Relaxed structures: Zr4CuN2

In Zr4CuN2, one Zr atom in 16 (16-fold site) was replaced by Hf or W. All runs used one cell of 28 atoms, in which the atoms and the lattice relaxed.

Zr4CuN2 (P21/m), relaxed in r2SCAN+rVV10:
{"group": "P2_1/m", "cell": {"a": 3.31, "b": 11.633, "c": 5.765, "beta": 106.68}, "sites": [["Cu", "2e", 0.1164, 0.75, 0.2329], ["N", "4f", 0.3673, 0.5616, 0.7344], ["Zr", "2a", 0, 0, 0], ["Zr", "2e", 0.429, 0.75, 0.8582], ["Zr", "4f", 0.2627, 0.1078, 0.525]]}

Zr4CuN2 (P21/m), relaxed in HSE06:
{"group": "P2_1/m", "cell": {"a": 3.304, "b": 11.641, "c": 5.77, "beta": 106.61}, "sites": [["Cu", "2e", 0.1174, 0.75, 0.235], ["N", "4f", 0.3674, 0.5617, 0.7347], ["Zr", "2a", 0, 0, 0], ["Zr", "2e", 0.4278, 0.75, 0.8563], ["Zr", "4f", 0.2613, 0.107, 0.522]]}

Zr4CuN2 (P21/m), relaxed in HISS:
{"group": "P2_1/m", "cell": {"a": 3.303, "b": 11.625, "c": 5.762, "beta": 106.62}, "sites": [["Cu", "2e", 0.1177, 0.75, 0.2358], ["N", "4f", 0.3674, 0.5615, 0.7348], ["Zr", "2a", 0, 0, 0], ["Zr", "2e", 0.4277, 0.75, 0.8563], ["Zr", "4f", 0.2617, 0.1072, 0.5225]]}

Hf substituting for Zr (16-fold site) in Zr4CuN2 (P21/m), 1 in 16, relaxed in r2SCAN:
28
Lattice="-1.6577 5.5342 0 6.633 0.0007 0 -3.3165 -0.0004 -11.641" pbc="T T T"
Zr 0 0.005 -11.635
Zr 3.316 0.003 -11.634
N -3.317 4.071 -10.901
N 0.001 4.064 -10.922
Zr -1.659 2.635 -10.382
Zr 1.658 2.63 -10.376
Cu -0.022 1.273 -8.731
Cu 3.338 1.274 -8.731
Hf -3.317 4.738 -8.731
Zr 0 4.753 -8.731
Zr -1.659 2.635 -7.079
Zr 1.658 2.63 -7.085
N 3.316 4.071 -6.56
N 0.001 4.064 -6.539
Zr 0 0.005 -5.827
Zr 3.316 0.003 -5.828
N -1.658 1.47 -5.107
N 1.658 1.47 -5.108
Zr 0.002 2.904 -4.568
Zr 3.317 2.905 -4.574
Zr 1.659 0.788 -2.909
Zr 4.975 0.788 -2.911
Cu -1.658 4.243 -2.911
Cu 1.659 4.243 -2.909
Zr 3.318 2.905 -1.252
Zr 0 2.905 -1.247
N 1.659 1.471 -0.714
N 4.974 1.47 -0.713

Hf substituting for Zr (16-fold site) in Zr4CuN2 (P21/m), 1 in 16, relaxed in PBEsol:
28
Lattice="-1.644 5.4879 0 6.5755 -0.0002 0 -3.2878 0.0001 -11.553" pbc="T T T"
Zr 0 0.003 -11.547
Zr 3.288 0.002 -11.547
N -3.288 4.033 -10.82
N 0.001 4.027 -10.838
Zr -1.644 2.613 -10.31
Zr 1.644 2.608 -10.306
Cu -0.016 1.256 -8.665
Cu 3.305 1.256 -8.665
Hf -3.288 4.696 -8.665
Zr 0 4.707 -8.665
Zr -1.644 2.613 -7.02
Zr 1.644 2.608 -7.024
N 0.001 4.027 -6.492
N 3.288 4.033 -6.51
Zr 0 0.003 -5.782
Zr 3.288 0.002 -5.783
N -1.644 1.461 -5.064
N 1.643 1.46 -5.065
Zr 0.001 2.879 -4.539
Zr 3.287 2.88 -4.544
Zr 1.643 0.785 -2.888
Zr 4.931 0.785 -2.889
Cu -1.644 4.217 -2.889
Cu 1.643 4.217 -2.888
Zr -0.001 2.88 -1.233
Zr 3.288 2.879 -1.237
N 1.644 1.461 -0.713
N 4.931 1.46 -0.711

Hf substituting for Zr (16-fold site) in Zr4CuN2 (P21/m), 1 in 16, relaxed in r2SCAN+rVV10:
28
Lattice="-1.6543 5.5195 0 6.6192 0.0005 0 -3.3096 -0.0003 -11.6111" pbc="T T T"
Zr 0 0.004 -11.605
Zr 3.31 0.003 -11.604
N -3.31 4.06 -10.873
N 0.001 4.053 -10.894
Zr -1.656 2.625 -10.354
Zr 1.655 2.619 -10.348
Cu -0.022 1.267 -8.708
Cu 3.332 1.268 -8.708
Hf -3.31 4.726 -8.708
Zr 0 4.742 -8.708
Zr -1.656 2.625 -7.063
Zr 1.655 2.619 -7.069
N 0.001 4.053 -6.523
N 3.309 4.06 -6.544
Zr 0 0.004 -5.812
Zr 3.31 0.003 -5.813
N -1.654 1.467 -5.093
N 1.654 1.466 -5.095
Zr 0.002 2.9 -4.556
Zr 3.31 2.901 -4.561
Zr 1.655 0.784 -2.902
Zr 4.965 0.784 -2.904
Cu -1.654 4.234 -2.904
Cu 1.655 4.234 -2.902
Zr 3.312 2.9 -1.25
Zr 0 2.901 -1.245
N 1.655 1.467 -0.712
N 4.964 1.466 -0.711

Hf substituting for Zr (16-fold site) in Zr4CuN2 (P21/m), 1 in 16, relaxed in HSE06:
28
Lattice="-1.6504 5.5279 0 6.6061 0.0013 0 -3.3031 -0.0007 -11.6258" pbc="T T T"
Zr 0 0.004 -11.621
Zr 3.303 0.003 -11.621
N -3.302 4.066 -10.894
N 0.001 4.061 -10.908
Zr -1.653 2.644 -10.377
Zr 1.651 2.642 -10.374
Cu -0.012 1.287 -8.719
Cu 3.315 1.288 -8.719
Hf -3.303 4.727 -8.719
Zr 0 4.736 -8.719
Zr -1.653 2.644 -7.061
Zr 1.651 2.642 -7.065
N 0.001 4.061 -6.531
N 3.304 4.067 -6.545
Zr 0 0.004 -5.817
Zr 3.303 0.003 -5.818
N -1.651 1.467 -5.098
N 1.651 1.467 -5.099
Zr 0.002 2.887 -4.57
Zr 3.304 2.888 -4.573
Zr 1.653 0.796 -2.906
Zr 4.956 0.796 -2.907
Cu -1.65 4.229 -2.907
Cu 1.653 4.23 -2.906
Zr 0.001 2.887 -1.24
Zr 3.305 2.888 -1.243
N 1.652 1.467 -0.715
N 4.954 1.467 -0.714

Hf substituting for Zr (16-fold site) in Zr4CuN2 (P21/m), 1 in 16, relaxed in HISS:
28
Lattice="-1.6492 5.5204 0 6.6031 0.0018 0 -3.3015 -0.0009 -11.6084" pbc="T T T"
Zr 0 0.004 -11.604
Zr 3.301 0.003 -11.603
N -3.301 4.06 -10.879
N 0.001 4.056 -10.893
Zr -1.652 2.637 -10.359
Zr 1.65 2.635 -10.355
Cu -0.016 1.287 -8.706
Cu 3.316 1.289 -8.706
Hf -3.302 4.718 -8.706
Zr 0 4.73 -8.706
Zr -1.652 2.637 -7.053
Zr 1.65 2.635 -7.058
N 0.001 4.056 -6.52
N 3.302 4.062 -6.534
Zr 0 0.004 -5.809
Zr 3.301 0.003 -5.81
N -1.649 1.464 -5.093
N 1.651 1.465 -5.094
Zr 0.003 2.887 -4.561
Zr 3.303 2.888 -4.565
Zr 1.653 0.795 -2.901
Zr 4.954 0.796 -2.903
Cu -1.649 4.219 -2.903
Cu 1.653 4.22 -2.901
Zr 0.002 2.887 -1.24
Zr 3.304 2.888 -1.243
N 1.652 1.465 -0.712
N 4.952 1.466 -0.71

W substituting for Zr (16-fold site) in Zr4CuN2 (P21/m), 1 in 16, relaxed in r2SCAN:
28
Lattice="-1.6543 5.5359 0 6.6153 -0.0006 0 -3.3077 0.0003 -11.4914" pbc="T T T"
Zr -0.002 0.031 -11.444
Zr 3.31 0.019 -11.433
N -3.318 4.081 -10.68
N 0.006 4.081 -10.749
Zr 1.645 2.6 -10.188
Zr -1.647 2.669 -10.233
Cu 3.515 1.149 -8.619
Cu -0.204 1.152 -8.619
W -3.321 4.619 -8.619
Zr 0.011 4.838 -8.619
Zr 1.645 2.6 -7.049
Zr -1.647 2.669 -7.004
N 3.298 4.08 -6.557
N 0.006 4.081 -6.488
Zr -0.002 0.031 -5.793
Zr 3.31 0.019 -5.805
N -1.653 1.474 -5.068
N 1.654 1.476 -5.056
Zr 3.298 2.928 -4.551
Zr 0.01 2.918 -4.519
Zr 1.654 0.801 -2.867
Zr 4.962 0.8 -2.879
Cu -1.654 4.256 -2.88
Cu 1.654 4.256 -2.866
Zr -0.009 2.928 -1.195
Zr 3.318 2.918 -1.226
N 1.654 1.474 -0.678
N 4.961 1.476 -0.689

W substituting for Zr (16-fold site) in Zr4CuN2 (P21/m), 1 in 16, relaxed in PBEsol:
28
Lattice="-1.6404 5.4935 0 6.56 -0.0005 0 -3.28 0.0002 -11.4054" pbc="T T T"
Zr -0.004 0.028 -11.359
Zr 3.284 0.018 -11.349
N 0.008 4.048 -10.67
N -3.291 4.049 -10.605
Zr -1.63 2.652 -10.161
Zr 1.631 2.586 -10.116
Cu -0.196 1.141 -8.554
Cu 3.479 1.148 -8.554
W -3.295 4.58 -8.554
Zr 0.014 4.793 -8.554
Zr 1.631 2.586 -6.993
Zr -1.63 2.652 -6.947
N 3.269 4.049 -6.504
N 0.008 4.048 -6.438
Zr 3.284 0.018 -5.759
Zr -0.004 0.028 -5.749
N -1.641 1.466 -5.025
N 1.64 1.462 -5.018
Zr 0.01 2.89 -4.489
Zr 3.27 2.901 -4.521
Zr 4.92 0.797 -2.856
Cu -1.64 4.23 -2.858
Zr 1.64 0.798 -2.846
Cu 1.64 4.229 -2.844
Zr -0.01 2.902 -1.181
Zr 3.29 2.89 -1.214
N 1.639 1.466 -0.678
N 4.92 1.462 -0.685

W substituting for Zr (16-fold site) in Zr4CuN2 (P21/m), 1 in 16, relaxed in r2SCAN+rVV10:
28
Lattice="-1.6505 5.5221 0 6.6005 -0.0005 0 -3.3002 0.0002 -11.4622" pbc="T T T"
Zr -0.003 0.03 -11.415
Zr 3.303 0.019 -11.404
N -3.31 4.071 -10.654
N 0.007 4.071 -10.722
Zr 1.642 2.591 -10.161
Zr -1.643 2.66 -10.206
Cu -0.203 1.149 -8.597
Cu 3.505 1.147 -8.597
W -3.312 4.609 -8.597
Zr 0.01 4.826 -8.597
Zr 1.642 2.591 -7.032
Zr -1.643 2.66 -6.988
N 0.007 4.071 -6.471
N 3.29 4.071 -6.539
Zr -0.003 0.03 -5.778
Zr 3.303 0.019 -5.789
N -1.65 1.47 -5.055
N 1.65 1.472 -5.044
Zr 0.01 2.913 -4.506
Zr 3.291 2.923 -4.537
Zr 1.651 0.798 -2.86
Zr 4.951 0.798 -2.871
Cu -1.65 4.248 -2.872
Cu 1.65 4.247 -2.859
Zr -0.009 2.923 -1.194
Zr 3.31 2.913 -1.225
N 1.65 1.47 -0.676
N 4.95 1.472 -0.687

W substituting for Zr (16-fold site) in Zr4CuN2 (P21/m), 1 in 16, relaxed in HSE06:
28
Lattice="-1.6485 5.5224 0 6.5914 -0.0008 0 -3.2957 0.0004 -11.4654" pbc="T T T"
Zr -0.004 0.029 -11.414
Zr 3.299 0.019 -11.404
N -3.303 4.068 -10.66
N 0.004 4.073 -10.726
Zr 1.639 2.608 -10.177
Zr -1.64 2.667 -10.215
Cu -0.181 1.162 -8.599
Cu 3.483 1.162 -8.599
W -3.314 4.598 -8.599
Zr 0.015 4.816 -8.599
Zr 1.639 2.608 -7.021
Zr -1.64 2.667 -6.983
N 0.004 4.073 -6.472
N 3.288 4.067 -6.538
Zr -0.004 0.029 -5.785
Zr 3.299 0.019 -5.794
N -1.648 1.47 -5.057
N 1.648 1.474 -5.045
Zr 0.009 2.899 -4.516
Zr 3.287 2.91 -4.548
Zr 1.648 0.808 -2.86
Zr 4.944 0.808 -2.872
Cu -1.649 4.238 -2.874
Cu 1.647 4.238 -2.859
Zr -0.008 2.911 -1.185
Zr 3.305 2.899 -1.216
N 1.648 1.469 -0.676
N 4.943 1.473 -0.688

W substituting for Zr (16-fold site) in Zr4CuN2 (P21/m), 1 in 16, relaxed in HISS:
28
Lattice="-1.6479 5.5127 0 6.589 -0.0008 0 -3.2945 0.0004 -11.4482" pbc="T T T"
Zr -0.004 0.029 -11.394
Zr 3.298 0.019 -11.385
N 0.003 4.066 -10.712
N -3.301 4.058 -10.644
Zr 1.638 2.598 -10.161
Zr -1.641 2.656 -10.198
Cu -0.182 1.162 -8.586
Cu 3.481 1.161 -8.586
W -3.312 4.586 -8.586
Zr 0.014 4.811 -8.586
Zr 1.638 2.598 -7.011
Zr -1.641 2.656 -6.974
N 0.003 4.066 -6.461
N 3.288 4.057 -6.528
Zr -0.004 0.029 -5.778
Zr 3.298 0.019 -5.788
N -1.647 1.466 -5.052
N 1.647 1.474 -5.039
Zr 0.009 2.9 -4.507
Zr 3.288 2.91 -4.538
Zr 1.648 0.808 -2.857
Zr 4.942 0.808 -2.867
Cu -1.648 4.229 -2.869
Cu 1.647 4.229 -2.855
Zr -0.007 2.911 -1.186
Zr 3.303 2.899 -1.217
N 1.648 1.466 -0.673
N 4.941 1.474 -0.686
